Relaxed structures: Al2SiO5

In Al2SiO5, one Si atom in 4 was replaced by In or Bi. All runs used one cell of 32 atoms, in which the atoms and the lattice relaxed.

In substituting for Si in Al2SiO5 (Pnnm), 1 in 4, spin-polarized, relaxed in HSE06:
32
Lattice="0 0 5.6478 7.8205 0.1114 0 0.1122 8.2089 0" pbc="T T T"
O 0.636 1.171 0
Si 5.867 1.945 0
O 4.583 2.918 0
O 7.147 2.914 0
Al 1.093 3.03 0
O 0.582 4.742 0
O 3.564 5.018 0
Al 6.822 5.614 0
In 1.961 6.186 0
O 7.43 7.29 0
Al 0.039 0.025 1.436
O 5.99 1.049 1.357
O 2.149 3.017 1.485
Al 3.948 4.075 1.476
O 5.889 5.373 1.485
O 1.833 7.445 1.52
O 3.157 0.965 2.824
Al 4.931 1.193 2.824
O 0.549 1.255 2.824
Si 1.981 2.074 2.824
O 4.619 3.046 2.824
O 3.381 5.272 2.824
Si 5.943 6.305 2.824
Al 2.984 7.188 2.824
O 7.288 7.271 2.824
O 4.774 7.44 2.824
O 1.833 7.445 4.128
Al 0.039 0.025 4.212
O 2.149 3.017 4.163
Al 3.948 4.075 4.172
O 5.889 5.373 4.163
O 5.99 1.049 4.291

In substituting for Si in Al2SiO5 (Pnnm), 1 in 4, spin-polarized, relaxed in PBEsol:
32
Lattice="0 0 5.6745 7.8764 0.0477 0 0.0484 8.0479 0" pbc="T T T"
O 0.58 1.116 0
Si 5.916 1.956 0
O 4.505 2.768 0
Al 1.026 2.904 0
O 7.01 3.141 0
O 0.702 4.657 0
O 3.625 4.968 0
Al 6.861 5.151 0
In 2.008 6.116 0
O 7.402 6.978 0
Al 7.867 0.07 1.416
O 6.075 1.024 1.356
O 2.151 2.94 1.479
Al 3.966 3.977 1.463
O 5.841 5.142 1.501
O 1.773 7.316 1.555
O 3.186 0.907 2.837
Al 4.999 1.139 2.837
O 0.531 1.232 2.837
Si 1.981 2.022 2.837
O 4.623 2.953 2.837
O 3.35 5.166 2.837
Si 5.93 6.086 2.837
Al 2.974 7.031 2.837
O 7.288 7.036 2.837
O 4.781 7.267 2.837
O 1.773 7.316 4.12
O 2.151 2.94 4.195
Al 3.966 3.977 4.211
O 5.841 5.142 4.174
Al 7.867 0.07 4.258
O 6.075 1.024 4.319

In substituting for Si in Al2SiO5 (Pnnm), 1 in 4, spin-polarized, relaxed in r2SCAN:
32
Lattice="0 0 5.6497 7.8183 0.107 0 0.1076 8.1991 0" pbc="T T T"
O 0.64 1.162 0
Si 5.86 1.942 0
O 4.565 2.901 0
O 7.125 2.933 0
Al 1.085 3.014 0
O 0.587 4.734 0
O 3.577 5.023 0
Al 6.817 5.589 0
In 1.964 6.181 0
O 7.418 7.269 0
Al 0.034 0.027 1.433
O 5.993 1.043 1.357
O 2.149 3.016 1.484
Al 3.948 4.072 1.476
O 5.879 5.349 1.487
O 1.828 7.445 1.521
O 3.157 0.964 2.825
Al 4.933 1.19 2.825
O 0.543 1.259 2.825
Si 1.978 2.074 2.825
O 4.623 3.042 2.825
O 3.368 5.268 2.825
Si 5.942 6.286 2.825
Al 2.984 7.18 2.825
O 7.288 7.25 2.825
O 4.775 7.426 2.825
O 1.828 7.445 4.128
Al 0.034 0.027 4.216
O 2.149 3.016 4.166
Al 3.948 4.072 4.174
O 5.879 5.349 4.163
O 5.993 1.043 4.293

Bi substituting for Si in Al2SiO5 (Pnnm), 1 in 4, spin-polarized, relaxed in HSE06:
32
Lattice="0 0 5.7019 7.8618 -0.0624 0 -0.0633 8.0228 0" pbc="T T T"
O 0.535 1.11 0
Si 5.926 1.909 0
O 4.504 2.685 0
Al 0.998 2.865 0
O 6.996 3.121 0
O 0.729 4.707 0
O 3.569 4.783 0
Al 6.795 5.06 0
Bi 2.072 6.179 0
O 7.275 6.847 0
Al 7.787 -0.009 1.403
O 6.041 0.982 1.357
O 2.125 2.884 1.493
Al 3.944 3.86 1.494
O 5.748 5.054 1.509
O 1.558 7.178 1.651
O 3.156 0.841 2.851
Al 4.972 1.069 2.851
O 0.522 1.204 2.851
Si 1.966 1.968 2.851
O 4.596 2.865 2.851
O 3.303 5.079 2.851
Si 5.787 5.988 2.851
Al 2.855 6.958 2.851
O 7.098 6.968 2.851
O 4.643 7.178 2.851
O 1.558 7.178 4.051
O 2.125 2.884 4.209
Al 3.944 3.86 4.208
O 5.748 5.054 4.193
Al 7.787 -0.009 4.299
O 6.041 0.982 4.345

Bi substituting for Si in Al2SiO5 (Pnnm), 1 in 4, spin-polarized, relaxed in PBEsol:
32
Lattice="0 0 5.7247 7.8918 -0.0556 0 -0.0566 8.0351 0" pbc="T T T"
O 0.546 1.103 0
Si 5.948 1.913 0
O 4.515 2.698 0
Al 1.012 2.863 0
O 7.024 3.128 0
O 0.725 4.695 0
O 3.597 4.825 0
Al 6.821 5.066 0
Bi 2.055 6.201 0
O 7.318 6.858 0
Al 7.814 -0.001 1.414
O 6.066 0.98 1.363
O 2.144 2.898 1.495
Al 3.967 3.88 1.497
O 5.77 5.055 1.512
O 1.559 7.187 1.695
O 3.172 0.843 2.862
Al 4.993 1.078 2.862
O 0.513 1.226 2.862
Si 1.978 1.979 2.862
O 4.621 2.877 2.862
O 3.331 5.095 2.862
Si 5.812 5.994 2.862
Al 2.886 6.964 2.862
O 7.13 6.981 2.862
O 4.674 7.2 2.862
O 1.559 7.187 4.03
O 2.144 2.898 4.23
Al 3.967 3.88 4.228
O 5.77 5.055 4.213
Al 7.814 -0.001 4.311
O 6.066 0.98 4.361

Bi substituting for Si in Al2SiO5 (Pnnm), 1 in 4, spin-polarized, relaxed in r2SCAN:
32
Lattice="0 0 5.713 7.8532 -0.0811 0 -0.0824 8.015 0" pbc="T T T"
O 0.543 1.109 0
Si 5.915 1.894 0
O 4.489 2.664 0
Al 1.002 2.873 0
O 6.988 3.107 0
O 0.737 4.722 0
O 3.56 4.759 0
Al 6.784 5.044 0
Bi 2.102 6.198 0
O 7.221 6.832 0
Al 7.77 -0.028 1.402
O 6.032 0.968 1.36
O 2.124 2.879 1.497
Al 3.937 3.845 1.498
O 5.723 5.026 1.511
O 1.516 7.153 1.662
O 3.144 0.829 2.857
Al 4.964 1.054 2.857
O 0.512 1.203 2.857
Si 1.958 1.964 2.857
O 4.592 2.849 2.857
O 3.283 5.063 2.857
Si 5.76 5.961 2.857
Al 2.824 6.938 2.857
O 7.068 6.943 2.857
O 4.617 7.157 2.857
O 1.516 7.153 4.051
O 2.124 2.879 4.216
Al 3.937 3.845 4.215
O 5.723 5.026 4.202
Al 7.77 -0.028 4.311
O 6.032 0.968 4.353
